Relaxed structures: RuCoNi2Si8

In RuCoNi2Si8, one Ni atom in 4 was replaced by Cu or Ag. All runs used one cell of 24 atoms, in which the atoms and the lattice relaxed.

Cu substituting for Ni in RuCoNi2Si8 (Cmmm), 1 in 4, relaxed in PBE (VASP):
{"group": "C2/m", "cell": {"a": 13.399, "b": 7.769, "c": 7.826, "beta": 125.48}, "sites": [["Co", "4f", 0.25, 0.25, 0.5], ["Cu", "2a", 0, 0, 0], ["Ni", "2b", 0, 0.5, 0], ["Ni", "2c", 0, 0, 0.5], ["Ni", "2d", 0, 0.5, 0.5], ["Ru", "4e", 0.25, 0.25, 0], ["Si", "4i", 0.1179, 0.5, 0.8665], ["Si", "4i", 0.1203, 0, 0.8632], ["Si", "4i", 0.1265, 0.5, 0.3775], ["Si", "4i", 0.129, 0, 0.3838], ["Si", "8j", 0.1235, 0.2509, 0.617], ["Si", "8j", 0.1261, 0.2556, 0.1342]]}

Ag substituting for Ni in RuCoNi2Si8 (Cmmm), 1 in 4, relaxed in PBE (VASP):
{"group": "C2/m", "cell": {"a": 13.457, "b": 7.856, "c": 7.908, "beta": 125.41}, "sites": [["Ag", "2b", 0, 0.5, 0], ["Co", "4f", 0.25, 0.25, 0.5], ["Ni", "2a", 0, 0, 0], ["Ni", "2c", 0, 0, 0.5], ["Ni", "2d", 0, 0.5, 0.5], ["Ru", "4e", 0.25, 0.25, 0], ["Si", "4i", 0.1184, 0, 0.8663], ["Si", "4i", 0.126, 0.5, 0.8549], ["Si", "4i", 0.126, 0, 0.3783], ["Si", "4i", 0.1326, 0.5, 0.3967], ["Si", "8j", 0.1237, 0.248, 0.618], ["Si", "8j", 0.1307, 0.233, 0.1397]]}
